Na3PtMnO4 (Cmcm)

The starting structure is that of K3Pt2O4 (Cmcm), with the Pt on one of its sites replaced by Mn, and K replaced by Na.

Method
VASP relaxed the atoms and the lattice in PBE+U, with PBE PAW potentials (O, Na_pv, Mn_pv, Pt), a 520 eV cutoff, Gaussian smearing of 0.05 eV, U = 3.9 eV on Mn d and 5×5×2 k-points along the computed cell's own vectors. r2SCAN was run once at that geometry, with no U, from the same starting spins. The spins are collinear and spin–orbit coupling is left out, so no moment has an orbital part. An atom's moment is the part within a sphere round it, so the atoms' moments needn't add up to the cell's. In a test, such moments on V to Ni lay typically 0.2 to 0.4 μB from measured ordered moments. In a test, a search of spin orders like the one below ended with antiparallel spins for three in four known antiferromagnets, and with parallel ones for seven in eight ferromagnets.

Computing times, on virtual CPUs of a shared Intel Xeon server
Method | k-points | Work | Runs | Total CPU time
PBE+U (VASP) | 5×5×2 | 1 cell of 18 atoms, relaxed | 6 | 48 min
r2SCAN (VASP) | 5×5×2 | 1 cell of 18 atoms, fixed geometry | 1 | 28 min
A total includes any relaxation, mostly from another method's geometry, and further runs for band edges, spin states, other properties or references, whose cells and meshes can differ.

The PBE+U formation energy is against the pure elements, each relaxed by the same method but with no U on Mn. It includes the fitted corrections of Wang et al. (2021) that the Materials Project uses: −0.687 eV for each O and −1.668 eV for each Mn. In a test on known compounds, such values lay typically 0.05 eV per atom from measured enthalpies, and over 0.18 in one case of ten. It doesn't show whether the crystal is stable against other compounds.

Structure
The crystal is orthorhombic (Cmcm). Its 18-atom cell in fractional coordinates:
a, b, c = 5.023, 5.023, 10.973 Å; α, β, γ = 90°, 90°, 109.48°
O 0.8653 0.6797 0.1056
O 0.8653 0.6797 0.3944
O 0.3203 0.1347 0.1056
O 0.6797 0.8653 0.6056
O 0.1347 0.3203 0.8944
O 0.3203 0.1347 0.3944
O 0.1347 0.3203 0.6056
O 0.6797 0.8653 0.8944
Na 0.3135 0.6865 0.75
Na 0.3603 0.6397 0.4299
Na 0.3603 0.6397 0.0701
Na 0.6397 0.3603 0.5701
Na 0.6397 0.3603 0.9299
Na 0.6865 0.3135 0.25
Mn 0 0 0
Mn 0 0 0.5
Pt 0.0866 0.9134 0.25
Pt 0.9134 0.0866 0.75

Spin moments in μB, in the same order of atoms:
PBE+U: −0.01 0.01 −0.01 0.01 −0.01 0.01 0.01 −0.01 0.00 0.00 0.00 0.00 0.00 0.00 3.77 −3.77 0.00 0.00
r2SCAN: 0.02 −0.02 0.02 −0.02 0.02 −0.02 −0.02 0.02 0.00 0.00 0.00 0.00 0.00 0.00 3.60 −3.60 0.00 0.00

Results
Property | Method and value
Net spin moment of the 18-atom cell | PBE+U gives 0.00 μB, r2SCAN gives 0.00 μB
Formation energy | PBE+U gives −1.611 eV/atom
Volume | PBE+U gives 14.50 Å³ per atom

In PBE+U the state given has antiparallel spins that cancel, and a gap at the computed k-points. Its spins started with sizes of 5 μB on Mn. The crystal was first relaxed from a start with parallel spins, and one other pattern of signs was then tried at that geometry. That lay 2 meV per atom of Mn below the first state, so it was relaxed in its turn and is the one given. The first had parallel spins, with a net moment of 8.00 μB for this cell. So small a difference leaves the true order open. The relaxation kept the symmetry of the atoms and their starting spins. Any distortions of under 0.02 Å were then averaged out.